Triclinic Cd2MgZnO4 from first principles

This crystal was derived from CdZnO2 (Cm; itself made from ZnO by substitution) by replacing 50% of the Zn by Mg in an ordered pattern.

VASP relaxed the cell in r2SCAN, with PBE PAW potentials (O, Mg, Zn, Cd), a 520 eV cutoff, Gaussian smearing of 0.02 eV. That geometry also served for the hybrid HSEsol (VASP). A copy was also relaxed with PBEsol (GPAW).

Computing times, on virtual CPUs of a shared Intel Xeon server
Method | k-points | One run
r2SCAN (VASP) | 4×4×4 | not given
r2SCAN (GPAW) | 4×4×4 | 50 min on 8 CPUs
PBEsol (GPAW) | 4×4×4 | 4.8 min on 8 CPUs
mBJ (VASP) | 4×4×4 | not given
HSEsol (VASP) | 3×2×2 | not given
One run is the wall time to compute the 16-atom cell from scratch, at fixed geometry with those k-points, plus any analysis of its bands, orbitals and charges, which differs between methods.

Band gap (eV): r2SCAN gives 0.96, HSEsol gives 1.90, PBEsol gives 0.47
Formation energy (eV/atom): r2SCAN gives −1.713, PBEsol gives −1.514
Volume per atom (Å³): r2SCAN gives 13.93, PBEsol gives 13.77
Harmonic-mean electron mass (m_e): r2SCAN gives 0.190, PBEsol gives 0.123

In r2SCAN the gap is direct in this ordered cell; the valence edge is mainly O p; the conduction edge is mainly Cd s and O s. mBJ in the program VASP disagrees on the harmonic-mean electron mass, giving 0.346 m_e.

At 0 K, the machine-learned potential MACE-MPA-0 finds no imaginary vibration at the zone centre.

The crystal is triclinic, P1 (No. 1), with a = 5.863 Å, b = 6.725 Å, c = 6.855 Å, α = 60.7°, β = 73.9°, γ = 73.5°. Its sites are O (0.159, 0.823, 0.774), (0.156, 0.325, 0.771), (0.637, 0.045, 0.589), (0.639, 0.549, 0.588), (0.091, 0.310, 0.337), (0.089, 0.807, 0.337), (0.611, 0.076, 0.043), (0.611, 0.576, 0.044); Mg (0.511, 0.749, 0.747), (0.993, 0.498, 0.505); Zn (0.511, 0.253, 0.742), (0.994, 0.999, 0.506); Cd (0.008, 0.003, 0.989), (0.008, 0.502, 0.990), (0.491, 0.243, 0.269), (0.489, 0.743, 0.270).